AuCuPtSn (F-43m)

This crystal was modelled from AgCuNiSn (F-43m; itself made from Ni2CuSn by substitution) by replacing Ni by Pt, then replacing Ag by Au.

How was it computed?
PBE: plane-wave DFT (VASP), gave the structure
SevenNet-l3i5: machine-learned potential, relaxed for itself
rSCAN: meta-GGA DFT (VASP), at the PBE geometry

Computing times, on virtual CPUs of a shared server
Method | k-points | One run
PBE (VASP) | 10×10×10 | 73 s on 1 CPU
rSCAN (VASP) | 10×10×10 | 6.7 min on 1 CPU
SevenNet-l3i5 | n/a | under 1 s on 1 CPU
One run is the wall time to compute the 4-atom cell from scratch, at fixed geometry with those k-points, plus any analysis of its bands, orbitals and charges, which differs between methods.

A machine-learned potential finds that this structure, once disturbed, distorts and gains at least 62 meV per atom. The density of states is a broadened average over interpolated bands, and can be 20% or more from the value at the Fermi level itself. The Fermi velocity is from interpolated bands, which at times puts it 10 to 20% too low.

Where are the atoms?
The crystal is cubic (F-43m). Its primitive cell in POSCAR format:
AuCuPtSn
1.0
0 3.2354 3.2354
3.2354 0 3.2354
3.2354 3.2354 0
Pt Cu Au Sn
1 1 1 1
Direct
0.25 0.25 0.25
0 0 0
0.75 0.75 0.75
0.5 0.5 0.5

What does the calculation predict?
Formation energy (eV/atom): PBE gives −0.117, SevenNet-l3i5 gives −0.134
Volume per atom (Å³): PBE gives 16.93, SevenNet-l3i5 gives 17.03
Density of states at E_F (states/eV per atom): PBE gives 0.41, rSCAN gives 0.35
Mean Fermi velocity (10⁵ m/s): PBE gives 8.7, rSCAN gives 10.0

It has no band gap in PBE.

What is known of its stability?
At 0 K, SevenNet-l3i5 finds it unstable against strain.